Relaxed structures: SbNbS4

In SbNbS4, every S atom was replaced by O, Se or Te. Each began in the structure of SbNbS4, and the atoms and the lattice relaxed within its symmetry.

SbNbO4 (Cmmm), unstable to distortion according to a learned potential, relaxed in PBEsol:
{"group": "Cmmm", "cell": {"a": 7.026, "b": 7.143, "c": 3.181}, "sites": [["Nb", "2a", 0, 0, 0], ["O", "4g", 0.2227, 0.5, 0], ["O", "4j", 0, 0.1797, 0.5], ["Sb", "2c", 0, 0.5, 0.5]]}

SbNbSe4 (Cmmm), unstable to distortion according to a learned potential, relaxed in PBEsol:
{"group": "Cmmm", "cell": {"a": 9.116, "b": 9.186, "c": 3.756}, "sites": [["Nb", "2a", 0, 0, 0], ["Sb", "2c", 0, 0.5, 0.5], ["Se", "4g", 0.2198, 0.5, 0], ["Se", "4j", 0, 0.1902, 0.5]]}

SbNbSe4 (Cmmm), held on the lattice of SbNbS4, relaxed in PBEsol:
{"group": "Cmmm", "cell": {"a": 8.586, "b": 8.642, "c": 3.64}, "sites": [["Nb", "2a", 0, 0, 0], ["Sb", "2c", 0, 0.5, 0.5], ["Se", "4g", 0.2169, 0.5, 0], ["Se", "4j", 0, 0.1979, 0.5]]}
